Relaxed structures: PbBrI

Biaxial strain was applied to PbBrI in the (0001) plane. Positive strain is tensile. Indices refer to the conventional cell of the ordered crystal (R-3m). The atoms and the rest of the lattice relaxed, so that the only stress is the imposed one.

PbBrI (R-3m), relaxed in HSE06+D3 (VASP):
{"group": "R-3m", "cell": {"a": 4.539, "c": 40.932}, "sites": [["Br", "6c", 0, 0, 0.2946], ["I", "6c", 0, 0, 0.1206], ["Pb", "3a", 0, 0, 0], ["Pb", "3b", 0, 0, 0.5]]}

PbBrI (R-3m), -2% biaxial strain in the (0001) plane, relaxed in HSE06+D3 (VASP):
{"group": "R-3m", "cell": {"a": 4.449, "c": 41.807}, "sites": [["Br", "6c", 0, 0, 0.294], ["I", "6c", 0, 0, 0.1203], ["Pb", "3a", 0, 0, 0], ["Pb", "3b", 0, 0, 0.5]]}

PbBrI (R-3m), -2% biaxial strain in the (0001) plane, relaxed in rVV10 (our DFT code):
{"group": "R-3m", "cell": {"a": 4.45, "c": 40.324}, "sites": [["Br", "6c", 0, 0, 0.2911], ["I", "6c", 0, 0, 0.117], ["Pb", "3a", 0, 0, 0], ["Pb", "3b", 0, 0, 0.5]]}

PbBrI (R-3m), -2% biaxial strain in the (0001) plane, relaxed in r2SCAN+D3(BJ) (our DFT code):
{"group": "R-3m", "cell": {"a": 4.423, "c": 40.848}, "sites": [["Br", "6c", 0, 0, 0.2927], ["I", "6c", 0, 0, 0.1187], ["Pb", "3a", 0, 0, 0], ["Pb", "3b", 0, 0, 0.5]]}

PbBrI (R-3m), -2% biaxial strain in the (0001) plane, relaxed in LDA (CP2K):
{"group": "R-3m", "cell": {"a": 4.288, "c": 39.597}, "sites": [["Br", "6c", 0, 0, 0.2911], ["I", "6c", 0, 0, 0.1174], ["Pb", "3a", 0, 0, 0], ["Pb", "3b", 0, 0, 0.5]]}

PbBrI (R-3m), -1% biaxial strain in the (0001) plane, relaxed in HSE06+D3 (VASP):
{"group": "R-3m", "cell": {"a": 4.494, "c": 41.394}, "sites": [["Br", "6c", 0, 0, 0.2943], ["I", "6c", 0, 0, 0.1205], ["Pb", "3a", 0, 0, 0], ["Pb", "3b", 0, 0, 0.5]]}

PbBrI (R-3m), -1% biaxial strain in the (0001) plane, relaxed in rVV10 (our DFT code):
{"group": "R-3m", "cell": {"a": 4.496, "c": 39.862}, "sites": [["Br", "6c", 0, 0, 0.2913], ["I", "6c", 0, 0, 0.117], ["Pb", "3a", 0, 0, 0], ["Pb", "3b", 0, 0, 0.5]]}

PbBrI (R-3m), -1% biaxial strain in the (0001) plane, relaxed in r2SCAN+D3(BJ) (our DFT code):
{"group": "R-3m", "cell": {"a": 4.468, "c": 40.407}, "sites": [["Br", "6c", 0, 0, 0.293], ["I", "6c", 0, 0, 0.1188], ["Pb", "3a", 0, 0, 0], ["Pb", "3b", 0, 0, 0.5]]}

PbBrI (R-3m), -1% biaxial strain in the (0001) plane, relaxed in LDA (CP2K):
{"group": "R-3m", "cell": {"a": 4.331, "c": 39.162}, "sites": [["Br", "6c", 0, 0, 0.2913], ["I", "6c", 0, 0, 0.1174], ["Pb", "3a", 0, 0, 0], ["Pb", "3b", 0, 0, 0.5]]}

PbBrI (R-3m), +1% biaxial strain in the (0001) plane, relaxed in HSE06+D3 (VASP):
{"group": "R-3m", "cell": {"a": 4.585, "c": 40.517}, "sites": [["Br", "6c", 0, 0, 0.2949], ["I", "6c", 0, 0, 0.1207], ["Pb", "3a", 0, 0, 0], ["Pb", "3b", 0, 0, 0.5]]}

PbBrI (R-3m), +1% biaxial strain in the (0001) plane, relaxed in rVV10 (our DFT code):
{"group": "R-3m", "cell": {"a": 4.587, "c": 38.889}, "sites": [["Br", "6c", 0, 0, 0.2918], ["I", "6c", 0, 0, 0.1171], ["Pb", "3a", 0, 0, 0], ["Pb", "3b", 0, 0, 0.5]]}

PbBrI (R-3m), +1% biaxial strain in the (0001) plane, relaxed in r2SCAN+D3(BJ) (our DFT code):
{"group": "R-3m", "cell": {"a": 4.558, "c": 39.462}, "sites": [["Br", "6c", 0, 0, 0.2935], ["I", "6c", 0, 0, 0.1189], ["Pb", "3a", 0, 0, 0], ["Pb", "3b", 0, 0, 0.5]]}

PbBrI (R-3m), +1% biaxial strain in the (0001) plane, relaxed in LDA (CP2K):
{"group": "R-3m", "cell": {"a": 4.419, "c": 38.245}, "sites": [["Br", "6c", 0, 0, 0.2918], ["I", "6c", 0, 0, 0.1175], ["Pb", "3a", 0, 0, 0], ["Pb", "3b", 0, 0, 0.5]]}

PbBrI (R-3m), +2% biaxial strain in the (0001) plane, relaxed in HSE06+D3 (VASP):
{"group": "R-3m", "cell": {"a": 4.63, "c": 40.017}, "sites": [["Br", "6c", 0, 0, 0.2952], ["I", "6c", 0, 0, 0.1208], ["Pb", "3a", 0, 0, 0], ["Pb", "3b", 0, 0, 0.5]]}

PbBrI (R-3m), +2% biaxial strain in the (0001) plane, relaxed in rVV10 (our DFT code):
{"group": "R-3m", "cell": {"a": 4.632, "c": 38.382}, "sites": [["Br", "6c", 0, 0, 0.2921], ["I", "6c", 0, 0, 0.1171], ["Pb", "3a", 0, 0, 0], ["Pb", "3b", 0, 0, 0.5]]}

PbBrI (R-3m), +2% biaxial strain in the (0001) plane, relaxed in r2SCAN+D3(BJ) (our DFT code):
{"group": "R-3m", "cell": {"a": 4.604, "c": 38.967}, "sites": [["Br", "6c", 0, 0, 0.2938], ["I", "6c", 0, 0, 0.119], ["Pb", "3a", 0, 0, 0], ["Pb", "3b", 0, 0, 0.5]]}

PbBrI (R-3m), +2% biaxial strain in the (0001) plane, relaxed in LDA (CP2K):
{"group": "R-3m", "cell": {"a": 4.463, "c": 37.758}, "sites": [["Br", "6c", 0, 0, 0.292], ["I", "6c", 0, 0, 0.1175], ["Pb", "3a", 0, 0, 0], ["Pb", "3b", 0, 0, 0.5]]}

PbBrI (R-3m), +2% biaxial strain in the (0001) plane, other dimensions held, relaxed in HSE06+D3 (VASP):
{"group": "R-3m", "cell": {"a": 4.63, "c": 40.956}, "sites": [["Br", "6c", 0, 0, 0.2959], ["I", "6c", 0, 0, 0.1217], ["Pb", "3a", 0, 0, 0], ["Pb", "3b", 0, 0, 0.5]]}

PbBrI (R-3m), +2% biaxial strain in the (0001) plane, other dimensions held, relaxed in rVV10 (our DFT code):
{"group": "R-3m", "cell": {"a": 4.632, "c": 39.384}, "sites": [["Br", "6c", 0, 0, 0.2927], ["I", "6c", 0, 0, 0.118], ["Pb", "3a", 0, 0, 0], ["Pb", "3b", 0, 0, 0.5]]}

PbBrI (R-3m), +2% biaxial strain in the (0001) plane, other dimensions held, relaxed in r2SCAN+D3(BJ) (our DFT code):
{"group": "R-3m", "cell": {"a": 4.604, "c": 39.949}, "sites": [["Br", "6c", 0, 0, 0.2945], ["I", "6c", 0, 0, 0.1199], ["Pb", "3a", 0, 0, 0], ["Pb", "3b", 0, 0, 0.5]]}

PbBrI (R-3m), +2% biaxial strain in the (0001) plane, other dimensions held, relaxed in LDA (CP2K):
{"group": "R-3m", "cell": {"a": 4.463, "c": 38.712}, "sites": [["Br", "6c", 0, 0, 0.2927], ["I", "6c", 0, 0, 0.1184], ["Pb", "3a", 0, 0, 0], ["Pb", "3b", 0, 0, 0.5]]}
